Relaxed structures: Ni2B

Films of Ni2B were cut with (001) or (010) faces. Each has the bulk's composition, and bare surfaces. The in-plane lattice was held at the bulk's, and all atoms relaxed.

Ni2B (Pnma), relaxed in PBEsol:
{"group": "Pnma", "cell": {"a": 5.179, "b": 3.2, "c": 6.232}, "sites": [["B", "4c", 0.2462, 0.75, 0.6229], ["Ni", "4c", 0.0266, 0.25, 0.8308], ["Ni", "4c", 0.1481, 0.25, 0.4349]]}

The (001) surface of Ni2B (Pnma), 9.3 Å film, relaxed in r2SCAN:
18
Lattice="5.2038 0 0 0 3.2019 0 0 0 21.3401" pbc="T T F"
Ni 4.899 0.8 6.625
B 3.674 2.401 7.001
Ni 1.581 2.401 7.054
Ni 3.04 0.8 7.994
B 1.034 0.8 8.127
Ni 4.865 2.401 8.627
Ni 2.527 2.401 9.71
B 3.889 0.8 9.929
Ni 0.741 0.8 10.157
Ni 4.463 2.401 11.183
B 1.314 2.401 11.412
Ni 2.677 0.8 11.63
Ni 0.338 0.8 12.713
B 4.17 2.401 13.213
Ni 2.164 2.401 13.346
B 1.53 0.8 14.339
Ni 3.623 0.8 14.287
Ni 0.305 2.401 14.715

The (001) surface of Ni2B (Pnma), 9.3 Å film, relaxed in PBEsol:
18
Lattice="5.1792 0 0 0 3.2005 0 0 0 21.3401" pbc="T T F"
Ni 5.074 0.8 6.64
B 3.833 2.4 6.986
Ni 1.732 2.4 7.081
Ni 3.205 0.8 7.98
B 1.202 0.8 8.206
Ni 4.976 2.4 8.64
Ni 2.48 2.4 9.648
B 3.879 0.8 9.931
Ni 0.756 0.8 10.216
Ni 4.423 2.4 11.124
B 1.301 2.4 11.409
Ni 2.699 0.8 11.692
Ni 0.203 0.8 12.7
B 3.977 2.4 13.134
Ni 1.975 2.4 13.36
Ni 3.448 0.8 14.259
B 1.347 0.8 14.354
Ni 0.105 2.4 14.7

The (010) surface of Ni2B (Pnma), 9.6 Å film, relaxed in r2SCAN:
36
Lattice="6.2395 0 0 0 5.2038 0 0 0 21.0011" pbc="T T F"
Ni 2.589 0.637 6.398
Ni 0.531 3.239 6.398
Ni 5.22 0.158 6.656
B 0.734 1.268 6.688
Ni 4.139 2.76 6.656
B 2.386 3.87 6.688
B 3.854 1.244 7.968
B 5.506 3.846 7.968
Ni 5.827 1.851 8.143
Ni 2.069 2.398 8.073
Ni 3.533 4.453 8.143
Ni 1.051 5 8.073
Ni 5.2 0.137 9.731
Ni 2.721 0.767 9.695
B 0.783 1.32 9.728
Ni 4.159 2.739 9.731
Ni 0.398 3.369 9.695
B 2.336 3.922 9.728
B 3.903 1.282 11.273
Ni 5.841 1.835 11.306
Ni 2.08 2.465 11.27
B 5.456 3.884 11.273
Ni 3.518 4.437 11.306
Ni 1.039 5.067 11.27
Ni 5.189 0.204 12.928
Ni 2.707 0.751 12.858
Ni 4.17 2.806 12.928
Ni 0.413 3.353 12.858
B 0.734 1.358 13.033
B 2.386 3.96 13.033
B 3.854 1.334 14.313
Ni 2.1 2.444 14.346
B 5.506 3.936 14.313
Ni 1.019 5.046 14.346
Ni 5.708 1.965 14.603
Ni 3.651 4.567 14.603

The (010) surface of Ni2B (Pnma), 9.6 Å film, relaxed in PBEsol:
36
Lattice="6.2317 0 0 0 5.1792 0 0 0 21.0011" pbc="T T F"
Ni 2.598 0.647 6.401
Ni 0.518 3.237 6.401
Ni 5.21 0.159 6.648
Ni 4.138 2.748 6.648
B 0.737 1.266 6.689
B 2.379 3.855 6.689
B 3.851 1.246 7.982
B 5.497 3.836 7.982
Ni 5.819 1.843 8.144
Ni 2.062 2.391 8.074
Ni 3.529 4.433 8.144
Ni 1.054 4.98 8.074
Ni 5.19 0.135 9.726
Ni 2.717 0.766 9.697
B 0.78 1.31 9.725
Ni 4.157 2.725 9.726
Ni 0.399 3.355 9.697
B 2.336 3.9 9.725
B 3.896 1.28 11.276
Ni 5.833 1.824 11.304
Ni 2.074 2.454 11.275
B 5.451 3.869 11.276
Ni 3.515 4.414 11.304
Ni 1.042 5.044 11.275
Ni 5.178 0.199 12.927
Ni 2.703 0.747 12.857
Ni 4.17 2.788 12.927
Ni 0.413 3.336 12.857
B 0.735 1.343 13.019
B 2.381 3.933 13.019
B 3.852 1.324 14.312
B 5.495 3.914 14.312
Ni 2.094 2.431 14.353
Ni 1.022 5.021 14.353
Ni 5.714 1.943 14.6
Ni 3.634 4.532 14.6
